Relaxed structures: BaCuSbTe3

In BaCuSbTe3, every Ba atom was replaced by Ca or Pb. Each began in the structure of BaCuSbTe3, and the atoms and the lattice relaxed within its symmetry.

BaCuSbTe3 (P21/m), relaxed in HSE06 (VASP):
{"group": "P2_1/m", "cell": {"a": 9.44, "b": 4.418, "c": 9.735, "beta": 104.16}, "sites": [["Ba", "2e", 0.1789, 0.75, 0.2503], ["Cu", "2e", 0.0698, 0.75, 0.5759], ["Sb", "2e", 0.335, 0.25, 0.8516], ["Te", "2e", 0.1185, 0.75, 0.8691], ["Te", "2e", 0.2169, 0.25, 0.5283], ["Te", "2e", 0.445, 0.25, 0.1691]]}

BaCuSbTe3 (P21/m), relaxed in PBEsol (VASP):
{"group": "P2_1/m", "cell": {"a": 9.372, "b": 4.354, "c": 9.538, "beta": 103.56}, "sites": [["Ba", "2e", 0.1741, 0.75, 0.2498], ["Cu", "2e", 0.0661, 0.75, 0.5741], ["Sb", "2e", 0.3381, 0.25, 0.8534], ["Te", "2e", 0.1165, 0.75, 0.867], ["Te", "2e", 0.2165, 0.25, 0.5288], ["Te", "2e", 0.4439, 0.25, 0.179]]}

BaCuSbTe3 (P21/m), relaxed in r2SCAN (VASP):
{"group": "P2_1/m", "cell": {"a": 9.525, "b": 4.416, "c": 9.728, "beta": 104.17}, "sites": [["Ba", "2e", 0.1778, 0.75, 0.2486], ["Cu", "2e", 0.0659, 0.75, 0.5711], ["Sb", "2e", 0.3366, 0.25, 0.851], ["Te", "2e", 0.1176, 0.75, 0.8647], ["Te", "2e", 0.2148, 0.25, 0.5282], ["Te", "2e", 0.4451, 0.25, 0.1739]]}

BaCuSbTe3 (P21/m), relaxed in SG4 (VASP):
{"group": "P2_1/m", "cell": {"a": 9.317, "b": 4.341, "c": 9.516, "beta": 103.61}, "sites": [["Ba", "2e", 0.1736, 0.75, 0.2519], ["Cu", "2e", 0.0667, 0.75, 0.5769], ["Sb", "2e", 0.3379, 0.25, 0.8553], ["Te", "2e", 0.1166, 0.75, 0.8695], ["Te", "2e", 0.2175, 0.25, 0.5309], ["Te", "2e", 0.4449, 0.25, 0.1799]]}

CaCuSbTe3 (P21/m), relaxed in PBEsol (VASP):
{"group": "P2_1/m", "cell": {"a": 8.866, "b": 4.215, "c": 9.243, "beta": 100.52}, "sites": [["Ca", "2e", 0.1602, 0.75, 0.2563], ["Cu", "2e", 0.0649, 0.75, 0.5722], ["Sb", "2e", 0.3401, 0.25, 0.8507], ["Te", "2e", 0.1041, 0.75, 0.8762], ["Te", "2e", 0.2308, 0.25, 0.5165], ["Te", "2e", 0.4173, 0.25, 0.179]]}

CaCuSbTe3 (P21/m), relaxed in r2SCAN (VASP):
{"group": "P2_1/m", "cell": {"a": 9.065, "b": 4.265, "c": 9.379, "beta": 101.4}, "sites": [["Ca", "2e", 0.1663, 0.75, 0.2498], ["Cu", "2e", 0.0657, 0.75, 0.5646], ["Sb", "2e", 0.3375, 0.25, 0.8479], ["Te", "2e", 0.1056, 0.75, 0.8721], ["Te", "2e", 0.2274, 0.25, 0.5127], ["Te", "2e", 0.4216, 0.25, 0.174]]}

CaCuSbTe3 (P21/m), relaxed in SG4 (VASP):
{"group": "P2_1/m", "cell": {"a": 8.8, "b": 4.204, "c": 9.218, "beta": 100.56}, "sites": [["Ca", "2e", 0.159, 0.75, 0.2581], ["Cu", "2e", 0.0653, 0.75, 0.5752], ["Sb", "2e", 0.3403, 0.25, 0.8524], ["Te", "2e", 0.1042, 0.75, 0.8791], ["Te", "2e", 0.2324, 0.25, 0.5189], ["Te", "2e", 0.4177, 0.25, 0.1808]]}

PbCuSbTe3 (P21/m), relaxed in PBEsol (VASP):
{"group": "P2_1/m", "cell": {"a": 8.948, "b": 4.26, "c": 9.318, "beta": 101.74}, "sites": [["Cu", "2e", 0.0649, 0.75, 0.5665], ["Pb", "2e", 0.169, 0.75, 0.2567], ["Sb", "2e", 0.3382, 0.25, 0.8582], ["Te", "2e", 0.1033, 0.75, 0.865], ["Te", "2e", 0.232, 0.25, 0.521], ["Te", "2e", 0.428, 0.25, 0.1829]]}

PbCuSbTe3 (P21/m), relaxed in r2SCAN (VASP):
{"group": "P2_1/m", "cell": {"a": 9.096, "b": 4.297, "c": 9.582, "beta": 101.85}, "sites": [["Cu", "2e", 0.0624, 0.75, 0.568], ["Pb", "2e", 0.1766, 0.75, 0.2652], ["Sb", "2e", 0.3345, 0.25, 0.8589], ["Te", "2e", 0.1035, 0.75, 0.8586], ["Te", "2e", 0.2303, 0.25, 0.5196], ["Te", "2e", 0.4246, 0.25, 0.1721]]}

PbCuSbTe3 (P21/m), relaxed in SG4 (VASP):
{"group": "P2_1/m", "cell": {"a": 8.817, "b": 4.248, "c": 9.313, "beta": 101.5}, "sites": [["Cu", "2e", 0.0643, 0.75, 0.5726], ["Pb", "2e", 0.1669, 0.75, 0.2636], ["Sb", "2e", 0.3385, 0.25, 0.8611], ["Te", "2e", 0.1019, 0.75, 0.8696], ["Te", "2e", 0.2356, 0.25, 0.526], ["Te", "2e", 0.4271, 0.25, 0.1845]]}

PbCuSbTe3 (P21/m), held on the lattice of BaCuSbTe3, relaxed in HSE06 (VASP):
{"group": "P2_1/m", "cell": {"a": 9.437, "b": 4.418, "c": 9.73, "beta": 104.12}, "sites": [["Cu", "2e", 0.0692, 0.75, 0.5692], ["Pb", "2e", 0.1364, 0.75, 0.2641], ["Sb", "2e", 0.3475, 0.25, 0.8543], ["Te", "2e", 0.1159, 0.75, 0.8582], ["Te", "2e", 0.2212, 0.25, 0.5136], ["Te", "2e", 0.4364, 0.25, 0.1639]]}

PbCuSbTe3 (P21/m), held on the lattice of BaCuSbTe3, relaxed in PBEsol (VASP):
{"group": "P2_1/m", "cell": {"a": 9.372, "b": 4.354, "c": 9.539, "beta": 103.56}, "sites": [["Cu", "2e", 0.0666, 0.75, 0.5605], ["Pb", "2e", 0.1413, 0.75, 0.2546], ["Sb", "2e", 0.3485, 0.25, 0.8515], ["Te", "2e", 0.1135, 0.75, 0.8553], ["Te", "2e", 0.2211, 0.25, 0.5139], ["Te", "2e", 0.4315, 0.25, 0.1721]]}

PbCuSbTe3 (P21/m), held on the lattice of BaCuSbTe3, relaxed in r2SCAN (VASP):
{"group": "P2_1/m", "cell": {"a": 9.525, "b": 4.416, "c": 9.728, "beta": 104.16}, "sites": [["Cu", "2e", 0.0664, 0.75, 0.5601], ["Pb", "2e", 0.1336, 0.75, 0.2605], ["Sb", "2e", 0.3488, 0.25, 0.8523], ["Te", "2e", 0.113, 0.75, 0.8531], ["Te", "2e", 0.2195, 0.25, 0.5155], ["Te", "2e", 0.4379, 0.25, 0.1686]]}

PbCuSbTe3 (P21/m), held on the lattice of BaCuSbTe3, relaxed in SG4 (VASP):
{"group": "P2_1/m", "cell": {"a": 9.316, "b": 4.341, "c": 9.517, "beta": 103.61}, "sites": [["Cu", "2e", 0.0667, 0.75, 0.5653], ["Pb", "2e", 0.1395, 0.75, 0.2585], ["Sb", "2e", 0.3486, 0.25, 0.8533], ["Te", "2e", 0.1147, 0.75, 0.8593], ["Te", "2e", 0.2226, 0.25, 0.517], ["Te", "2e", 0.4315, 0.25, 0.1733]]}
